Crystal record: Ni2PdAuSn2 (P4/nmm)

Ni2PdAuSn2 was modelled from CuAuSn (I4/mmm) by making a 2 + 2 superlattice of Au and Pd (001) planes, then replacing Cu by Ni.

We optimised the atoms and lattice with plane-wave r2SCAN in our DFT code, keeping the symmetry. We then ran the hybrid HSE06 (our DFT code) on the result. For comparison we relaxed it with PBEsol (our DFT code) and the machine-learned potential PET-OMat-S.

Computing times, on virtual CPUs of a shared AMD EPYC server
Method | k-points | One run
r2SCAN (our DFT code) | 8×8×3 | 83 s on 1 CPU
r2SCAN (GPAW) | 8×8×3 | not given
PBEsol (our DFT code) | 8×8×3 | 66 s on 1 CPU
rMS-RPBEl (VASP) | 8×8×3 | not given
r2SCAN (our DFT code, second run) | 8×8×3 | 50 s on 1 CPU
HSE06 (our DFT code) | 8×8×3 | 2.1 min on 8 CPUs
HSEsol (our DFT code) | 8×8×3 | 84 s on 8 CPUs
PET-OMat-S | n/a | under 1 s on 1 CPU
One run is the wall time to compute the 12-atom cell from scratch, at fixed geometry with those k-points, plus any analysis of its bands, orbitals and charges, which differs between methods.

A machine-learned potential finds that this structure, once disturbed, distorts and gains at least 17 meV per atom. The properties listed below are for a state with no moment on Ni. HSE06 tends to make a metal's bands too wide and its moments too large, so a GGA is often nearer to measurement. The density of states is a broadened average over interpolated bands, and can be 20% or more from the value at the Fermi level itself.

Property | r2SCAN | HSE06 | PBEsol | PET-OMat-S
Formation energy (eV/atom) | −0.150 | n/a | −0.226 | −0.201
Volume per atom (Å³) | 16.63 | n/a | 16.35 | 17.15
Density of states within 0.4 eV of E_F (states/eV per atom) | 0.55 | 0.42 | 0.58 | n/a
Highest phonon at Γ (cm⁻¹) | n/a | n/a | 227 | 210

It has no band gap in r2SCAN. It has none in HSE06 or HSEsol either.

At 0 K, PBEsol finds a vibration that is very soft or unstable.

The crystal is tetragonal, P4/nmm (No. 129, origin choice 1), with a = 3.972 Å, c = 12.648 Å. Its sites are Ni 4f (0, 0, 0.2552); Sn 2c (1/2, 0, 0.3909), 2c (1/2, 0, 0.1023); Pd 2c (0, 1/2, 0.3984); Au 2c (0, 1/2, 0.1177).